Computed properties of Nb2WC3 (R32)

Nb2WC3 was derived from Nb2WN3 (R32; itself made from NbN by substitution) by replacing N by C.

PBEsol: plane-wave DFT (Quantum ESPRESSO), gave the structure
PET-OMat-S: machine-learned potential, relaxed for itself

Computing times, on virtual CPUs of a shared server
Method | k-points | One run
PBEsol (Quantum ESPRESSO) | 10×10×10 | 74 s on 8 CPUs
revTPSS (VASP) | 10×10×10 | not given
PET-OMat-S | n/a | under 1 s on 1 CPU
One run is the wall time to compute the 6-atom cell from scratch, at fixed geometry with those k-points, plus any analysis of its bands, orbitals and charges, which differs between methods.

The density of states is a broadened average over interpolated bands, and can be 20% or more from the value at the Fermi level itself. The formation energy's elemental references include diamond-cubic C.

The crystal is trigonal (R32). Its primitive cell in extended XYZ format, in Å:
6
Lattice="2.5818 1.4906 2.85 -2.5818 1.4906 2.85 0 -2.9812 2.85" pbc="T T T"
C 0.876 -1.463 2.85
C -1.705 -0.027 2.85
C 0.829 1.491 2.85
Nb 0 0 7.116
Nb 0 0 1.434
W 0 0 4.275

Formation energy (eV/atom): PBEsol gives −0.204, PET-OMat-S gives −0.168
Volume per atom (Å³): PBEsol gives 10.97, PET-OMat-S gives 11.33
Bulk modulus (GPa): PET-OMat-S gives 302
Density of states within 0.4 eV of E_F (states/eV per atom): PBEsol gives 0.62

It has no band gap in PBEsol, and the states at the Fermi level are mainly Nb d and W d.

At 0 K, PET-OMat-S finds no imaginary vibration in a supercell of 48 atoms.